PrCrSe3 (Pm-3m)

This crystal was built from LaCrO3 (Pm-3m) by replacing La by Pr, then replacing O by Se.

VASP relaxed the cell in PBEsol, with PBE PAW potentials (Cr_pv, Se, Pr), a 520 eV cutoff, Gaussian smearing of 0.1 eV.

Computing times, on virtual CPUs of a shared server
Method | k-points | One run
PBEsol (VASP) | 7×7×7 | 4.4 min on 8 CPUs
One run is the wall time to compute the 10-atom cell from scratch, at fixed geometry with those k-points, plus any analysis of its bands, orbitals and charges, which differs between methods.

A machine-learned potential finds that this structure, once disturbed, distorts and gains at least 326 meV per atom. The density of states is a broadened average over interpolated bands, and can be 20% or more from the value at the Fermi level itself. PBEsol: Without U the 4f levels lie too near the Fermi level. Bulk PrCrSe3 was computed with one antiparallel order, which can lower its symmetry. At its relaxed geometry under PBEsol, the parallel order ends within 15 meV per magnetic atom, so the true order is left open.

The crystal is cubic (Pm-3m). Its 10-atom cell in JSON:
{"lattice_angstrom": [[4.8, 4.8, 0.0], [0.0, -4.8, 4.8], [4.8, -4.8, 0.0]], "species": ["Se", "Se", "Se", "Se", "Se", "Se", "Cr", "Cr", "Pr", "Pr"], "fractional": [[0.25, 0.0, 0.25], [0.25, 0.0, 0.75], [0.25, 0.5, 0.75], [0.75, 0.0, 0.75], [0.75, 0.0, 0.25], [0.75, 0.5, 0.25], [0.0, 0.0, 0.0], [0.5, 0.0, 0.5], [0.75, 0.5, 0.75], [0.25, 0.5, 0.25]]}

Method | Formation energy (eV/atom) | Volume per atom (Å³) | Density of states within 0.4 eV of E_F (states/eV per atom)
PBEsol | −0.847 | 22.12 | 1.64

It has no band gap in PBEsol, and the states at the Fermi level are mainly Pr f.